Tetragonal HgBe4S5 from first principles

This crystal was modelled from HgZn4S5 (I-4m2; itself made from ZnS by substitution) by replacing Zn by Be.

The geometry is from r2SCAN (500 eV cutoff) under symmetry constraints. Values from the hybrid HSE06, PBEsol and the machine-learned potential PET-MAD-S 1.6+D3(BJ) follow a separate relaxation.

Computing times, on virtual CPUs of a shared AMD EPYC server
Method | k-points | One run
r2SCAN | 7×7×7 | 54 s on 1 CPU
PBEsol | 7×7×7 | 33 s on 1 CPU
HSE06 | 4×4×4 | 72 s on 1 CPU
PET-MAD-S 1.6+D3(BJ) | n/a | under 1 s on 1 CPU
One run is the wall time to compute the 10-atom cell from scratch, at fixed geometry with those k-points, plus any analysis of its bands, orbitals and charges, which differs between methods. Semilocal runs correct the energies, forces and stresses of HSE06 for a coarse k-mesh, and a single run's time leaves them out.

Spin-orbit coupling is left out of the properties listed below, though the crystal holds Hg. The formation energy's elemental references include the S8 molecule. The HSE06 k-mesh is coarse, which can put its gap about 0.05 eV off.

data_HgBe4S5
_symmetry_space_group_name_H-M 'I-4m2'
_symmetry_Int_Tables_number 119
_cell_length_a 3.532
_cell_length_b 3.532
_cell_length_c 26.188
_cell_angle_alpha 90
_cell_angle_beta 90
_cell_angle_gamma 90
loop_
_atom_site_label
_atom_site_fract_x
_atom_site_fract_y
_atom_site_fract_z
S1 0 0.5 0.159
S2 0.5 0 0.0692
S3 0.5 0 0.25
Be1 0 0 0.2955
Be2 0 0 0.1131
Hg1 0 0 0.5

Be has 4 S at 2.11 to 2.14 Å; Hg has 4 S at 2.53 Å.

At 0 K, r2SCAN finds no imaginary vibration at the zone centre, though PET-MAD-S 1.6+D3(BJ) finds a vibration that is very soft or unstable.

Property | r2SCAN | HSE06 | PBEsol | PET-MAD-S 1.6+D3(BJ)
Band gap (eV) | 2.46 | 3.15 | 2.09 | n/a
Formation energy (eV/atom) | −0.987 | −0.952 | −0.881 | −1.044
Volume per atom (Å³) | 16.34 | 16.21 | 16.00 | 16.09
Bulk modulus (GPa) | n/a | 89 | 89 | 89
Harmonic-mean electron mass (m_e) | 0.521 | 0.481 | 0.417 | n/a
Harmonic-mean hole mass (m_e) | n/a | 0.65 | n/a | n/a

In r2SCAN the gap is direct; the valence edge is mainly S p; the conduction edge is mainly Hg s and S p.